TlCaSbCl6 (P312)

This crystal was derived from CsCaSbCl6 (P312) by replacing Cs by Tl.

VASP relaxed the cell in HSE06, with PBE PAW potentials (Cl, Ca_sv, Sb_GW, Tl_d), a 450 eV cutoff, Gaussian smearing of 0.02 eV, 25% exact exchange screened at 0.2 1/Å, and energies, forces and stresses corrected to twice the k-points along each axis by r2SCAN's change. A copy was also relaxed with r2SCAN (VASP) and the machine-learned potential PET-OMat-S.

Computing times, on virtual CPUs of a shared Intel Xeon server
Method | k-points | One run
HSE06 (VASP) | 3×3×3 | not given
r2SCAN (VASP) | 4×4×3 | not given
MS2 (GPAW) | 4×4×3 | 4.7 min on 2 CPUs
TASK (VASP) | 4×4×3 | not given
B3PW91 (VASP) | 2×2×2 | not given
HSE06+BSE (VASP) | 4×4×3 | not given
PET-OMat-S | n/a | under 1 s on 1 CPU
One run is the wall time to compute the 9-atom cell from scratch, at fixed geometry with those k-points, plus any analysis of its bands, orbitals and charges, which differs between methods. Semilocal runs correct the energies, forces and stresses of HSE06 (VASP) for a coarse k-mesh, and a single run's time leaves them out. The time of a method with +BSE in its name includes its semilocal bands and screening, but not the run whose gap it borrows.

Spin-orbit coupling is left out of the properties listed below, though the crystal holds Sb and Tl. The HSE06 k-mesh is coarse, which can put its gap about 0.05 eV off.

The crystal is trigonal (P312). Its primitive cell in POSCAR format:
TlCaSbCl6
1.0
-3.5382 6.1284 0
-3.5382 -6.1284 0
0 0 6.9933
Cl Ca Sb Tl
6 1 1 1
Direct
0.3738 0.01 0.716
0.99 0.3637 0.716
0.6363 0.6262 0.716
0.99 0.6262 0.284
0.6363 0.01 0.284
0.3738 0.3637 0.284
0.3333 0.6667 0.5
0.6667 0.3333 0.5
0 0 0

At 0 K, PET-OMat-S finds no imaginary vibration in a supercell of 72 atoms.

Band gap (eV): HSE06 gives 3.98, r2SCAN gives 3.40
Formation energy (eV/atom): HSE06 gives −1.487, r2SCAN gives −1.609, PET-OMat-S gives −1.623
Volume per atom (Å³): HSE06 gives 33.70, r2SCAN gives 32.48, PET-OMat-S gives 34.11
Bulk modulus (GPa): PET-OMat-S gives 14

In HSE06 the gap is indirect; the valence edge is mainly Cl p. LDA in the program VASP disagrees on the volume per atom, giving 29.18 Å³. Local-orbital optB88-vdW in the program SIESTA has no result, as it relaxes the parent to another structure. TASK in the program GPAW has no result, as it didn't converge within the allowed steps. Excitons were added by the Bethe-Salpeter equation (HSE06+BSE, in VASP), on PBEsol bands moved rigidly to the gap of HSE06. In tests, such excitons' binding energies lay up to 35% above those of published calculations. The ions are held still. In a polar crystal their screening weakens the real binding, at times severalfold if it is well under 1 eV. The equation's k-mesh and limited bands can put its refractive index 5% off, or 10% near the absorption edge. HSE06's gap is often 1 to 3 eV too narrow in a wide-gap crystal, and about 1 eV in a thin film, which puts the excitons too low by as much, and an index up to 15% too high. In HSE06+BSE, the lowest direct exciton's binding energy is 0.80 eV, the lowest bright exciton's energy is 3.32 eV and the mean refractive index at 589 nm is 2.22. The binding energy counts from the smallest direct gap, and that exciton is bright.